Relaxed structures: LiTi2O4

In LiTi2O4, one Li atom in 4 was replaced by Na, Fe or Ag. All runs used one cell of 28 atoms, in which the atoms and the lattice relaxed.

LiTi2O4 (I41/amd), relaxed in PBE (VASP):
{"group": "I4_1/amd", "origin": 2, "cell": {"a": 5.975, "c": 8.448}, "sites": [["Li", "4b", 0, 0.25, 0.375], ["O", "16h", 0, 0.025, 0.7623], ["Ti", "8c", 0, 0, 0]]}

Na substituting for Li in LiTi2O4 (I41/amd), 1 in 4, relaxed in PBE (VASP):
{"group": "P-4m2", "cell": {"a": 6.021, "c": 8.525}, "sites": [["Li", "1b", 0.5, 0.5, 0], ["Li", "2g", 0, 0.5, 0.2494], ["Na", "1d", 0, 0, 0.5], ["O", "4j", 0, 0.2225, 0.1133], ["O", "4j", 0, 0.2863, 0.647], ["O", "4k", 0.2259, 0.5, 0.8661], ["O", "4k", 0.2744, 0.5, 0.3895], ["Ti", "4j", 0, 0.2525, 0.8785], ["Ti", "4k", 0.2527, 0.5, 0.629]]}

Fe substituting for Li in LiTi2O4 (I41/amd), 1 in 4, spin-polarized, relaxed in PBE (VASP):
{"group": "P-4m2", "cell": {"a": 5.989, "c": 8.484}, "sites": [["Fe", "1d", 0, 0, 0.5], ["Li", "1b", 0.5, 0.5, 0], ["Li", "2g", 0, 0.5, 0.2482], ["O", "4j", 0, 0.2258, 0.1122], ["O", "4j", 0, 0.2714, 0.6364], ["O", "4k", 0.2253, 0.5, 0.8618], ["O", "4k", 0.2739, 0.5, 0.3877], ["Ti", "4j", 0, 0.2511, 0.8783], ["Ti", "4k", 0.2542, 0.5, 0.6263]]}

Ag substituting for Li in LiTi2O4 (I41/amd), 1 in 4, relaxed in PBE (VASP):
{"group": "P-4m2", "cell": {"a": 6.042, "c": 8.566}, "sites": [["Ag", "1d", 0, 0, 0.5], ["Li", "1b", 0.5, 0.5, 0], ["Li", "2g", 0, 0.5, 0.2517], ["O", "4j", 0, 0.2217, 0.1128], ["O", "4j", 0, 0.2897, 0.6501], ["O", "4k", 0.2259, 0.5, 0.8668], ["O", "4k", 0.2755, 0.5, 0.3901], ["Ti", "4j", 0, 0.2533, 0.8804], ["Ti", "4k", 0.2551, 0.5, 0.6303]]}
